Na2MgSnS4 (I-42m)

This crystal was modelled from K2MgGeS4 (I-42m) by replacing K by Na, then replacing Ge by Sn.

PBEsol: plane-wave DFT (VASP), gave the structure
HSE06: hybrid DFT (VASP), relaxed for itself
PET-MAD-S 1.6+D3(BJ): machine-learned potential, relaxed for itself

Computing times, on virtual CPUs of a shared AMD EPYC server
Method | k-points | One run
PBEsol (VASP) | 6×6×6 | not given
r2SCAN (GPAW) | 6×6×6 | 6.1 min on 4 CPUs
TASK (GPAW) | 6×6×6 | 4.1 min on 2 CPUs
DSH (VASP) | 3×3×3 | not given
HSE06 (VASP) | 3×3×3 | not given
PET-MAD-S 1.6+D3(BJ) | n/a | under 1 s on 1 CPU
One run is the wall time to compute the 8-atom cell from scratch, at fixed geometry with those k-points, plus any analysis of its bands, orbitals and charges, which differs between methods. One run of DSH (VASP) leaves out the run for its permittivity. Semilocal runs correct the energies, forces and stresses of HSE06 (VASP) for a coarse k-mesh, and a single run's time leaves them out.

The formation energy's elemental references include the S8 molecule. The HSE06 k-mesh is coarse, which can put its gap about 0.05 eV off.

Property | Method and value
Band gap (eV) | PBEsol gives 2.14, HSE06 gives 3.34
Formation energy (eV/atom) | PBEsol gives −0.967, HSE06 gives −1.027, PET-MAD-S 1.6+D3(BJ) gives −1.224
Volume per atom (Å³) | PBEsol gives 21.19, HSE06 gives 21.94, PET-MAD-S 1.6+D3(BJ) gives 21.00
Mean static permittivity | PBEsol gives 14.5

In PBEsol the gap is indirect; the valence edge is mainly S p; the conduction edge is mainly S p and S s.

At 0 K, PBEsol finds no imaginary vibration at the zone centre, though local-orbital BLYP+D3 in the program SIESTA finds almost no stiffness against one strain.

The crystal is tetragonal (I-42m). Its primitive cell in JSON:
{"lattice_angstrom": [[-3.6267, 3.6267, 3.2226], [3.6267, -3.6267, 3.2226], [3.6267, 3.6267, -3.2226]], "species": ["Mg", "S", "S", "S", "S", "Na", "Na", "Sn"], "fractional": [[0.0, 0.0, 0.0], [0.4402, 0.08, 0.0], [0.92, 0.92, 0.3602], [0.08, 0.4402, 0.0], [0.5598, 0.5598, 0.6398], [0.0, 0.5, 0.5], [0.5, 0.0, 0.5], [0.5, 0.5, 0.0]]}